Relaxed structures: N

Hydrostatic pressure was applied to N. The atoms and the lattice relaxed at each pressure.

N (Pa-3), at 2 GPa, relaxed in HSE06+D3 (VASP):
{"group": "Pa-3", "cell": {"a": 5.135}, "sites": [["N", "8c", 0.0619, 0.0619, 0.0619]]}

N (Pa-3), at 2 GPa, relaxed in rev-vdW-DF2 (VASP):
{"group": "Pa-3", "cell": {"a": 5.08}, "sites": [["N", "8c", 0.0631, 0.0631, 0.0631]]}

N (Pa-3), at 2 GPa, relaxed in r2SCAN+D3(BJ) (VASP):
{"group": "Pa-3", "cell": {"a": 5.033}, "sites": [["N", "8c", 0.0634, 0.0634, 0.0634]]}

N (Pa-3), at 4 GPa, relaxed in HSE06+D3 (VASP):
{"group": "Pa-3", "cell": {"a": 4.952}, "sites": [["N", "8c", 0.0641, 0.0641, 0.0641]]}

N (Pa-3), at 4 GPa, relaxed in rev-vdW-DF2 (VASP):
{"group": "Pa-3", "cell": {"a": 4.902}, "sites": [["N", "8c", 0.0653, 0.0653, 0.0653]]}

N (Pa-3), at 4 GPa, relaxed in r2SCAN+D3(BJ) (VASP):
{"group": "Pa-3", "cell": {"a": 4.873}, "sites": [["N", "8c", 0.0654, 0.0654, 0.0654]]}

N (Pa-3), at 8 GPa, relaxed in HSE06+D3 (VASP):
{"group": "Pa-3", "cell": {"a": 4.735}, "sites": [["N", "8c", 0.067, 0.067, 0.067]]}

N (Pa-3), at 8 GPa, relaxed in rev-vdW-DF2 (VASP):
{"group": "Pa-3", "cell": {"a": 4.7}, "sites": [["N", "8c", 0.068, 0.068, 0.068]]}

N (Pa-3), at 8 GPa, relaxed in r2SCAN+D3(BJ) (VASP):
{"group": "Pa-3", "cell": {"a": 4.686}, "sites": [["N", "8c", 0.068, 0.068, 0.068]]}
